Relaxed structures: La2CoZrO6

In La2CoZrO6, every La atom was replaced by Sc, Ce, Pr or Lu. Each began in the structure of La2CoZrO6, and the atoms and the lattice relaxed within its symmetry.

Lu2CoZrO6 (Fm-3m), held on the lattice of La2CoZrO6, spin-polarized, relaxed in PBE:
{"group": "Fm-3m", "cell": {"a": 8.088}, "sites": [["Co", "4b", 0, 0, 0.5], ["Lu", "8c", 0.25, 0.25, 0.25], ["O", "24e", 0, 0, 0.254], ["Zr", "4a", 0, 0, 0]]}
